Relaxed structures: In3P2As

Films of In3P2As with (11-20) faces were cut to different thicknesses. Each has the bulk's composition, and bare surfaces. Indices refer to the conventional cell of the ordered crystal (P3m1). On the cubic axes of the simpler crystal in which P and As aren't told apart, (11-20) is of the type {110}. The in-plane lattice was held at the bulk's, and all atoms relaxed.

The (11-20) surface of In3P2As (P3m1), 6.3 Å film, relaxed in LDA (VASP):
18
Lattice="10.2205 0 0 0 7.2255 0 0 0 17.1719" pbc="T T F"
As 9.39 1.149 6.177
P 2.606 3.602 6.309
P 5.935 6.017 6.307
In 0.171 3.439 6.834
In 6.898 1.029 6.874
In 3.516 5.852 6.89
P 2.44 0.182 8.586
In 10.102 0.252 8.586
In 3.281 2.603 8.586
P 5.838 2.574 8.586
In 6.605 5.02 8.586
As 9.24 4.995 8.586
In 6.898 1.029 10.298
In 0.171 3.439 10.338
In 3.516 5.852 10.282
P 2.606 3.602 10.863
P 5.935 6.017 10.865
As 9.39 1.149 10.995
